Relaxed structures: PbSn2S3

One point defect at a time was put into PbSn2S3: S vacancy (site 1 of 3); Sn vacancy (site 1 of 2); Sn-on-Pb antisite. The perfect cell has 36 atoms. Its lattice was held, and the atoms relaxed.

PbSn2S3 (P-1), relaxed in r2SCAN:
{"group": "P-1", "cell": {"a": 3.915, "b": 8.803, "c": 10.187, "alpha": 109.17, "beta": 90.0, "gamma": 90.0}, "sites": [["Pb", "2i", 0.2499, 0.0054, 0.3344], ["S", "2i", 0.2501, 0.815, 0.5035], ["S", "2i", 0.2501, 0.5336, 0.158], ["S", "2i", 0.2501, 0.8207, 0.8721], ["Sn", "2i", 0.2499, 0.5212, 0.6889], ["Sn", "2i", 0.2499, 0.2399, 0.9793]]}

PbSn2S3 (P-1), relaxed in PBEsol:
{"group": "P-1", "cell": {"a": 3.898, "b": 8.423, "c": 9.698, "alpha": 71.61, "beta": 90.0, "gamma": 90.0}, "sites": [["Pb", "2i", 0.2499, 0.008, 0.6751], ["S", "2i", 0.2502, 0.8055, 0.4972], ["S", "2i", 0.2503, 0.825, 0.1269], ["S", "2i", 0.2504, 0.5408, 0.8433], ["Sn", "2i", 0.2494, 0.515, 0.3217], ["Sn", "2i", 0.2499, 0.2386, 0.0316]]}

A neutral S vacancy (site 1 of 3) in PbSn2S3 (P-1), 36-atom cell, relaxed in r2SCAN:
35
Lattice="8.801 -3.9151 -0.1678 -3.1615 3.9151 9.684 -8.801 -7.8302 0.1678" pbc="T T T"
Sn 6.608 -2.914 0.032
Sn -6.343 -8.809 0.238
Sn -2.201 -6.893 0.217
Sn -2.241 -2.924 0.274
S 1.2 -6.861 1.177
S 1.096 -2.943 1.191
S -7.707 -6.84 1.355
S 4.168 -4.806 1.459
S -4.622 -4.993 1.611
Sn 3.106 -2.77 2.831
Sn -5.684 -7.024 2.987
Sn -5.569 -2.949 3.072
Pb -0.914 -8.806 3.243
Pb -1.006 -4.893 3.238
Pb -1.11 -0.962 3.268
S 0.123 -6.817 4.78
S 0.042 -2.908 4.752
S 0.079 0.937 4.789
S -3.16 -8.805 4.858
S -3.186 -4.901 4.925
S -3.252 -0.956 5.005
Pb -2.109 -6.873 6.446
Pb -2.138 -2.945 6.474
Pb -2.119 1.03 6.476
Sn 2.428 -4.885 6.584
Sn 2.396 -0.988 6.589
Sn -6.381 -4.904 6.69
S 1.429 0.994 8.037
S 1.404 -2.944 8.086
S -7.348 -2.954 8.199
S 4.422 -0.973 8.335
S -4.322 -4.899 8.407
S -4.363 -0.993 8.55
Sn -0.966 -4.912 9.421
Sn -0.978 -0.965 9.432

A neutral S vacancy (site 1 of 3) in PbSn2S3 (P-1), 36-atom cell, relaxed in PBEsol:
35
Lattice="8.4226 -3.8986 -0.0956 -2.9547 3.8985 9.2367 -8.4223 -7.7967 0.0956" pbc="T T T"
Sn -6.009 -8.77 0.083
Sn 6.295 -2.904 0.184
Sn -2.132 -6.854 0.296
Sn -2.161 -2.918 0.33
S 1.119 -6.836 1.139
S 1.026 -2.937 1.116
S -7.401 -6.8 1.204
S 4.065 -4.788 1.44
S -4.347 -4.975 1.512
Sn 2.991 -2.758 2.837
Sn -5.426 -6.994 2.917
Pb -0.825 -8.763 2.997
Pb -0.889 -4.873 3
Sn -5.289 -2.943 3.008
Pb -1.001 -0.963 3.025
S 0.163 -2.891 4.537
S -3.068 -8.776 4.634
S 0.227 -6.791 4.575
S 0.198 0.929 4.56
S -3.083 -4.884 4.679
S -3.158 -0.935 4.761
Sn 2.365 -4.868 6.197
Sn 2.35 -0.977 6.217
Pb -2.016 -6.851 6.253
Sn -6.072 -4.882 6.253
Pb -2.054 -2.93 6.252
Pb -2 1.034 6.277
S 1.353 -2.925 7.733
S 1.357 0.989 7.709
S -7.041 -2.945 7.805
S -4.045 -4.878 8.021
S 4.338 -0.959 8.016
S -4.074 -1.001 8.143
Sn -0.823 -4.877 8.902
Sn -0.835 -0.974 8.921

A neutral Sn vacancy (site 1 of 2) in PbSn2S3 (P-1), 36-atom cell, relaxed in r2SCAN:
35
Lattice="8.801 -3.9151 -0.1678 -3.1615 3.9151 9.684 -8.801 -7.8302 0.1678" pbc="T T T"
Sn 6.46 -2.969 0.13
Sn -2.158 -6.82 0.247
Sn -2.283 -2.922 0.255
S 4.274 -4.859 1.241
S -7.613 -6.833 1.346
S 1.085 -7.012 1.39
S 1.098 -2.748 1.424
S -4.588 -8.803 1.509
S -4.597 -4.856 1.497
Sn 3.263 -6.729 2.731
Sn 3.274 -3.01 2.763
Sn -5.545 -6.828 2.997
Pb -0.92 -8.811 3.225
Pb -0.947 -1.033 3.201
Pb -0.958 -4.923 3.276
S 0.145 0.944 4.744
S 0.03 -2.963 4.845
S 0.051 -6.877 4.863
S -3.188 -4.945 4.917
S -3.171 -0.997 4.94
S -3.151 -8.847 4.981
Pb -2.043 0.931 6.449
Pb -2.136 -6.88 6.498
Pb -2.183 -2.966 6.472
Sn 2.442 -4.883 6.602
Sn 2.435 -0.97 6.571
Sn -6.353 -4.854 6.771
S 1.425 -2.911 8.03
S 1.436 0.997 8.009
S -7.344 -2.92 8.256
S 4.409 -0.968 8.395
S -4.368 -4.898 8.548
S -4.361 -0.946 8.506
Sn -1.128 -4.782 9.487
Sn -1.128 2.843 9.508

A neutral Sn vacancy (site 1 of 2) in PbSn2S3 (P-1), 36-atom cell, relaxed in PBEsol:
35
Lattice="8.4226 -3.8986 -0.0956 -2.9547 3.8985 9.2367 -8.4223 -7.7967 0.0956" pbc="T T T"
Sn 6.189 -2.969 0.237
Sn -2.076 -6.795 0.3
Sn -2.2 -2.904 0.288
S -7.285 -6.808 1.237
S 4.144 -4.867 1.248
S 1.034 -6.968 1.29
S 1.04 -2.763 1.313
S -4.299 -4.843 1.432
S -4.287 -8.781 1.463
Sn 3.147 -6.736 2.779
Sn 3.146 -3.001 2.8
Pb -0.823 -8.76 2.966
Sn -5.26 -6.811 2.979
Pb -0.874 -4.882 3.019
Pb -0.847 -1.008 2.959
S 0.25 0.962 4.541
S 0.138 -6.826 4.632
S 0.128 -2.943 4.626
S -3.092 -8.782 4.733
S -3.105 -4.9 4.668
S -3.086 -0.978 4.707
Sn 2.369 -4.873 6.222
Sn 2.341 -0.971 6.184
Pb -1.976 0.961 6.23
Pb -2.051 -6.83 6.273
Sn -6.074 -4.848 6.328
Pb -2.091 -2.941 6.257
S 1.355 -2.916 7.688
S 1.361 0.983 7.687
S -7.038 -2.915 7.857
S 4.336 -0.983 8.025
S -4.076 -4.886 8.129
S -4.061 -0.945 8.099
Sn -0.932 -4.793 8.955
Sn -0.922 2.851 8.981

A neutral Sn-on-Pb antisite in PbSn2S3 (P-1), 36-atom cell, relaxed in r2SCAN:
36
Lattice="8.801 -3.9151 -0.1678 -3.1615 3.9151 9.684 -8.801 -7.8302 0.1678" pbc="T T T"
Sn 6.634 -2.943 0.11
Sn -2.145 -6.851 0.23
Sn -2.161 -2.931 0.275
S 1.181 -6.849 1.189
S 1.174 -2.959 1.181
S -7.637 -6.83 1.36
S 4.215 -4.895 1.426
S -4.626 -8.804 1.616
S -4.605 -4.899 1.608
Sn 3.21 -2.943 2.913
Sn -5.599 -6.846 3.096
Sn -5.574 -2.936 3.083
Pb -1.025 -8.823 3.226
Pb -1.011 -4.877 3.221
Sn -1.098 -0.98 3.335
S 0.019 -2.85 4.733
S 0.013 0.896 4.735
S 0.058 -6.852 4.758
S -3.215 -8.818 4.916
S -3.209 -4.887 4.9
S -3.203 -0.978 4.916
Pb -2.139 -6.847 6.437
Pb -2.155 -2.949 6.471
Pb -2.149 0.986 6.471
Sn 2.426 -4.893 6.599
Sn 2.424 -0.976 6.602
Sn -6.372 -4.897 6.768
S 1.453 -2.935 8.076
S 1.444 0.979 8.079
S -7.342 -2.937 8.249
S 4.472 -0.977 8.348
S -4.319 -4.89 8.465
S -4.316 -0.986 8.457
Sn -0.972 -4.895 9.431
Sn -0.957 -0.982 9.422
Sn -9.805 -4.889 9.613

A neutral Sn-on-Pb antisite in PbSn2S3 (P-1), 36-atom cell, relaxed in PBEsol:
36
Lattice="8.4226 -3.8986 -0.0956 -2.9547 3.8985 9.2367 -8.4223 -7.7967 0.0956" pbc="T T T"
Sn -2.082 -6.821 0.31
Sn -2.079 -2.902 0.343
Sn 6.335 -2.948 0.254
S 1.105 -6.819 1.144
S 1.096 -2.943 1.135
S -7.335 -6.804 1.242
S 4.113 -4.876 1.387
S -4.349 -8.767 1.503
S -4.331 -4.88 1.493
Sn 3.116 -2.929 2.913
Pb -0.904 -8.778 2.994
Sn -5.312 -6.819 3.02
Pb -0.893 -4.861 2.992
Sn -5.29 -2.928 3.009
Sn -0.978 -0.976 3.073
S 0.131 -2.829 4.517
S 0.124 0.885 4.518
S 0.169 -6.822 4.563
S -3.118 -8.783 4.672
S -3.113 -4.865 4.66
S -3.098 -0.975 4.655
Pb -2.054 -6.819 6.23
Sn 2.353 -4.872 6.236
Sn 2.333 -0.969 6.221
Sn -6.062 -4.874 6.333
Pb -2.062 -2.929 6.258
Pb -2.053 0.974 6.251
S 1.386 -2.921 7.739
S 1.375 0.976 7.745
S -7.032 -2.924 7.844
S 4.374 -0.972 8.007
S -4.043 -4.869 8.078
S -4.039 -0.985 8.064
Sn -0.844 -4.876 8.919
Sn -0.825 -0.974 8.911
Sn -9.292 -4.869 9.026
